VRu2TiN4 (P3m1)

VRu2TiN4 was derived from CrRu2MoN4 (P3m1; itself made from MoN by substitution) by replacing Cr by V, then replacing Mo by Ti.

We optimised the atoms and lattice with plane-wave r2SCAN in VASP, keeping the symmetry. For comparison we relaxed it with PBEsol (VASP) and the machine-learned potential PET-OMat-S.

Computing times, on virtual CPUs of a shared Intel Xeon server
Method | k-points | One run
r2SCAN (VASP) | 15×15×3 | not given
PBEsol (VASP) | 15×15×3 | not given
PET-OMat-S | n/a | under 1 s on 1 CPU
PBEsol+DMFT (w2dynamics) | 18×18×4 | 19 min on 16 CPUs
One run is the wall time to compute the 8-atom cell from scratch, at fixed geometry with those k-points, plus any analysis of its bands, orbitals and charges, which differs between methods. DMFT's k-points and times are for primitive cells, which can have fewer atoms, and one run covers its bands and all the iterations of its loop.

A machine-learned potential finds that this structure, once disturbed, distorts and gains at least 94 meV per atom. The density of states is a broadened average over interpolated bands, and can be 20% or more from the value at the Fermi level itself.

The crystal is trigonal (P3m1). Its primitive cell in POSCAR format:
VRu2TiN4
1.0
2.8573 0 0
-1.4286 2.4745 0
0 0 10.9538
N V Ti Ru
4 1 1 2
Direct
0.3333 0.6667 0.3541
0.6667 0.3333 0.614
0.6667 0.3333 0.9087
0.3333 0.6667 0.1334
0 0 0.2523
0 0 0.0026
0 0 0.7388
0 0 0.4962

At 0 K, PET-OMat-S finds it unstable, with imaginary vibration at the zone centre (down to 115i cm⁻¹).

Property | r2SCAN | PBEsol | PET-OMat-S
Formation energy (eV/atom) | −0.468 | −0.497 | −0.373
Volume per atom (Å³) | 9.68 | 9.39 | 9.81
Density of states at E_F (states/eV per atom) | 0.36 | 0.45 | n/a

It has no band gap in r2SCAN, and the states at the Fermi level are mainly Ru d. Dynamical mean-field theory (PBEsol+DMFT in w2dynamics; U = 4.8 eV and J = 0.62 eV on Ru d; U = 4.6 eV and J = 0.57 eV on Ti d; U = 5.8 eV and J = 0.64 eV on V d; a static U of 6 eV on N p) describes the paramagnet at 600 K. Such results depend on U and J, and some true Mott insulators stay metals. The paramagnet is a Fermi liquid. It has a mass enhancement of 1.2 and no large unscreened d moment.